Relaxed structures: Cd5SSe2Te2

The amount of Sb in Cd5SSe2Te2 was varied, by putting it in place of one Te atom (site 1 of 2) in cells of 30 and 20 atoms. In each cell the atoms and the lattice relaxed.

Sb substituting for Te (site 1 of 2) in Cd5SSe2Te2 (R3m), 16.7% Sb, spin-polarized, relaxed in PBE (VASP):
30
Lattice="-6.6641 -3.8495 0.0012 -6.6624 3.8465 0.0024 2.2258 -1.2851 -18.3748" pbc="T T T"
Te -8.863 -2.56 -17.626
Te -4.438 -2.589 -17.627
Te -6.672 1.287 -17.63
Cd -4.441 -2.504 -14.787
Cd -6.602 1.246 -14.791
Cd -2.274 1.25 -14.787
Te -8.878 -0.002 -13.636
Sb -4.436 -0.004 -13.592
Te 0.004 -0.006 -13.639
Cd -4.442 -0.001 -10.805
Cd -8.882 -0.003 -10.74
Cd 0.002 -0.002 -10.743
Se -11.103 -1.282 -9.883
Se -6.665 -1.288 -9.885
Se -2.216 -1.286 -9.887
Cd -11.103 -1.278 -7.203
Cd -6.668 -1.29 -7.204
Cd -2.216 -1.286 -7.207
Se -6.657 1.278 -6.351
Se -4.441 -2.562 -6.344
Se -2.224 1.278 -6.344
Cd -4.441 -2.566 -3.662
Cd -6.661 1.28 -3.672
Cd -2.22 1.281 -3.662
S -8.88 -0.002 -2.959
S -4.443 -0.001 -2.957
S 0.002 -0.004 -2.962
Cd -8.865 0.008 -0.402
Cd -4.463 0.011 -0.399
Cd 0.001 -0.022 -0.404

Sb substituting for Te (site 1 of 2) in Cd5SSe2Te2 (R3m), 25% Sb, spin-polarized, relaxed in PBE (VASP):
20
Lattice="-4.4281 0 0 -2.2141 -3.8349 0 0 2.5566 36.9295" pbc="T T T"
Te -2.214 -1.278 0.703
Cd -2.214 -1.278 3.539
Sb -4.428 -2.557 4.824
Cd -4.428 -2.557 7.673
Se -4.428 0 8.59
Cd -4.428 0 11.261
Se -2.214 -1.278 12.142
Cd -2.214 -1.278 14.813
S -4.428 -2.557 15.544
Cd -4.428 -2.557 18.09
Te -4.428 0 19.252
Cd -4.428 0 22.081
Te -2.214 -1.278 23.233
Cd -2.214 -1.278 26.089
Se -2.214 1.278 26.961
Cd -2.214 1.278 29.648
Se -4.428 0 30.511
Cd -4.428 0 33.198
S -2.214 -1.278 33.907
Cd -2.214 -1.278 36.468
